Relaxed structures: CoIn

In CoIn, every In atom was replaced by Mg, Zn, Ga or Hf. Each began in the structure of CoIn, and the atoms and the lattice relaxed within its symmetry.

CoIn (Pm-3m), spin-polarized, relaxed in optPBE-vdW (VASP):
{"group": "Pm-3m", "cell": {"a": 3.138}, "sites": [["Co", "1a", 0, 0, 0], ["In", "1b", 0.5, 0.5, 0.5]]}

CoIn (Pm-3m), spin-polarized, relaxed in LAK (VASP):
{"group": "Pm-3m", "cell": {"a": 3.214}, "sites": [["Co", "1a", 0, 0, 0], ["In", "1b", 0.5, 0.5, 0.5]]}

CoIn (Pm-3m), spin-polarized, relaxed in HISS (our DFT code) (doubtful):
{"group": "Pm-3m", "cell": {"a": 3.283}, "sites": [["Co", "1a", 0, 0, 0], ["In", "1b", 0.5, 0.5, 0.5]]}

CoIn (Pm-3m), spin-polarized, relaxed in AM05 (SIESTA):
{"group": "Pm-3m", "cell": {"a": 3.082}, "sites": [["Co", "1a", 0, 0, 0], ["In", "1b", 0.5, 0.5, 0.5]]}

CoMg (Pm-3m), spin-polarized, unstable to distortion according to a learned potential, relaxed in r2SCAN (our DFT code) (doubtful):
{"group": "Pm-3m", "cell": {"a": 3.043}, "sites": [["Co", "1a", 0, 0, 0], ["Mg", "1b", 0.5, 0.5, 0.5]]}

CoMg (Pm-3m), spin-polarized, unstable to distortion according to a learned potential, relaxed in PBEsol (Quantum ESPRESSO):
{"group": "Pm-3m", "cell": {"a": 2.992}, "sites": [["Co", "1a", 0, 0, 0], ["Mg", "1b", 0.5, 0.5, 0.5]]}

CoMg (Pm-3m), spin-polarized, unstable to distortion according to a learned potential, relaxed in LDA (VASP):
{"group": "Pm-3m", "cell": {"a": 2.955}, "sites": [["Co", "1a", 0, 0, 0], ["Mg", "1b", 0.5, 0.5, 0.5]]}

CoMg (Pm-3m), spin-polarized, unstable to distortion according to a learned potential, relaxed in optPBE-vdW (VASP):
{"group": "Pm-3m", "cell": {"a": 3.034}, "sites": [["Co", "1a", 0, 0, 0], ["Mg", "1b", 0.5, 0.5, 0.5]]}

CoMg (Pm-3m), spin-polarized, unstable to distortion according to a learned potential, relaxed in LAK (VASP):
{"group": "Pm-3m", "cell": {"a": 3.198}, "sites": [["Co", "1a", 0, 0, 0], ["Mg", "1b", 0.5, 0.5, 0.5]]}

CoMg (Pm-3m), spin-polarized, unstable to distortion according to a learned potential, relaxed in HISS (our DFT code) (doubtful):
{"group": "Pm-3m", "cell": {"a": 3.236}, "sites": [["Co", "1a", 0, 0, 0], ["Mg", "1b", 0.5, 0.5, 0.5]]}

CoMg (Pm-3m), spin-polarized, unstable to distortion according to a learned potential, relaxed in HSE06 (our DFT code) (doubtful):
{"group": "Pm-3m", "cell": {"a": 3.227}, "sites": [["Co", "1a", 0, 0, 0], ["Mg", "1b", 0.5, 0.5, 0.5]]}

CoZn (Pm-3m), spin-polarized, relaxed in r2SCAN (our DFT code):
{"group": "Pm-3m", "cell": {"a": 2.856}, "sites": [["Co", "1a", 0, 0, 0], ["Zn", "1b", 0.5, 0.5, 0.5]]}

CoZn (Pm-3m), spin-polarized, relaxed in optPBE-vdW (VASP):
{"group": "Pm-3m", "cell": {"a": 2.889}, "sites": [["Co", "1a", 0, 0, 0], ["Zn", "1b", 0.5, 0.5, 0.5]]}

CoZn (Pm-3m), spin-polarized, relaxed in LAK (VASP):
{"group": "Pm-3m", "cell": {"a": 2.934}, "sites": [["Co", "1a", 0, 0, 0], ["Zn", "1b", 0.5, 0.5, 0.5]]}

CoZn (Pm-3m), spin-polarized, relaxed in HISS (our DFT code) (doubtful):
{"group": "Pm-3m", "cell": {"a": 3.014}, "sites": [["Co", "1a", 0, 0, 0], ["Zn", "1b", 0.5, 0.5, 0.5]]}

CoZn (Pm-3m), spin-polarized, relaxed in HSE06 (our DFT code) (doubtful):
{"group": "Pm-3m", "cell": {"a": 3.019}, "sites": [["Co", "1a", 0, 0, 0], ["Zn", "1b", 0.5, 0.5, 0.5]]}

CoZn (Pm-3m), spin-polarized, relaxed in AM05 (SIESTA):
{"group": "Pm-3m", "cell": {"a": 2.825}, "sites": [["Co", "1a", 0, 0, 0], ["Zn", "1b", 0.5, 0.5, 0.5]]}

CoGa (Pm-3m), relaxed in optPBE-vdW (VASP):
{"group": "Pm-3m", "cell": {"a": 2.886}, "sites": [["Co", "1a", 0, 0, 0], ["Ga", "1b", 0.5, 0.5, 0.5]]}

CoHf (Pm-3m), spin-polarized, not the ground state, relaxed in optPBE-vdW (VASP):
{"group": "Pm-3m", "cell": {"a": 3.153}, "sites": [["Co", "1a", 0, 0, 0], ["Hf", "1b", 0.5, 0.5, 0.5]]}

CoHf (Pm-3m), spin-polarized, not the ground state, relaxed in LAK (VASP):
{"group": "Pm-3m", "cell": {"a": 3.221}, "sites": [["Co", "1a", 0, 0, 0], ["Hf", "1b", 0.5, 0.5, 0.5]]}

CoHf (Pm-3m), spin-polarized, not the ground state, relaxed in HISS (our DFT code):
{"group": "Pm-3m", "cell": {"a": 3.213}, "sites": [["Co", "1a", 0, 0, 0], ["Hf", "1b", 0.5, 0.5, 0.5]]}

CoHf (Pm-3m), held on the lattice of CoIn, spin-polarized, relaxed in r2SCAN (our DFT code):
{"group": "Pm-3m", "cell": {"a": 3.109}, "sites": [["Co", "1a", 0, 0, 0], ["Hf", "1b", 0.5, 0.5, 0.5]]}

CoHf (Pm-3m), held on the lattice of CoIn, spin-polarized, relaxed in PBEsol (Quantum ESPRESSO):
{"group": "Pm-3m", "cell": {"a": 3.068}, "sites": [["Co", "1a", 0, 0, 0], ["Hf", "1b", 0.5, 0.5, 0.5]]}

CoHf (Pm-3m), held on the lattice of CoIn, spin-polarized, relaxed in LDA (VASP):
{"group": "Pm-3m", "cell": {"a": 3.043}, "sites": [["Co", "1a", 0, 0, 0], ["Hf", "1b", 0.5, 0.5, 0.5]]}

CoHf (Pm-3m), held on the lattice of CoIn, spin-polarized, relaxed in optPBE-vdW (VASP):
{"group": "Pm-3m", "cell": {"a": 3.138}, "sites": [["Co", "1a", 0, 0, 0], ["Hf", "1b", 0.5, 0.5, 0.5]]}

CoHf (Pm-3m), held on the lattice of CoIn, spin-polarized, relaxed in LAK (VASP):
{"group": "Pm-3m", "cell": {"a": 3.214}, "sites": [["Co", "1a", 0, 0, 0], ["Hf", "1b", 0.5, 0.5, 0.5]]}

CoHf (Pm-3m), held on the lattice of CoIn, spin-polarized, relaxed in HISS (our DFT code):
{"group": "Pm-3m", "cell": {"a": 3.283}, "sites": [["Co", "1a", 0, 0, 0], ["Hf", "1b", 0.5, 0.5, 0.5]]}

CoHf (Pm-3m), held on the lattice of CoIn, spin-polarized, relaxed in HSE06 (our DFT code):
{"group": "Pm-3m", "cell": {"a": 3.252}, "sites": [["Co", "1a", 0, 0, 0], ["Hf", "1b", 0.5, 0.5, 0.5]]}
